Crystal record: Ti4TaGa4Al (C2/m)

The starting structure is that of TiGa (P4/mmm), with 1/5 of the Ti replaced by Ta and 1/5 of the Ga replaced by Al in one ordered arrangement.

How was it computed?
The geometry is from PBE (GPAW, 550 eV cutoff) under symmetry constraints. Values from the machine-learned potential SevenNet-l3i5 follow a separate relaxation.

Computing times, on virtual CPUs of a shared server
Method | k-points | One run
PBE (GPAW) | 9×9×4 | 3.3 min on 8 CPUs
SevenNet-l3i5 | n/a | under 1 s on 1 CPU
One run is the wall time to compute the 10-atom cell from scratch, at fixed geometry with those k-points, plus any analysis of its bands, orbitals and charges, which differs between methods.

The density of states is a broadened average over interpolated bands, and can be 20% or more from the value at the Fermi level itself. The k-mesh alone can make changes of about 3% in the density of states, so its trend here is hardly resolved.

Where are the atoms?
Monoclinic, C2/m (No. 12), with a = 8.985 Å, b = 3.989 Å, c = 8.947 Å, β = 90.3°
Al 2c (0, 0, 1/2)
Ti 4i (0.301, 0, 0.599), 4i (0.102, 0, 0.198)
Ga 4i (0.800, 0, 0.103), 4i (0.402, 0, 0.304)
Ta 2b (0, 1/2, 0)

What is known of its stability?
At 0 K, SevenNet-l3i5 finds no imaginary vibration in a supercell of 80 atoms.

What does the calculation predict?
Formation energy (eV/atom): PBE gives −0.389, SevenNet-l3i5 gives −0.431
Volume per atom (Å³): PBE gives 16.03, SevenNet-l3i5 gives 15.98
Bulk modulus (GPa): SevenNet-l3i5 gives 117
Density of states at E_F (states/eV per atom): PBE gives 0.67

It has no band gap in PBE, and the states at the Fermi level are mainly Ti d.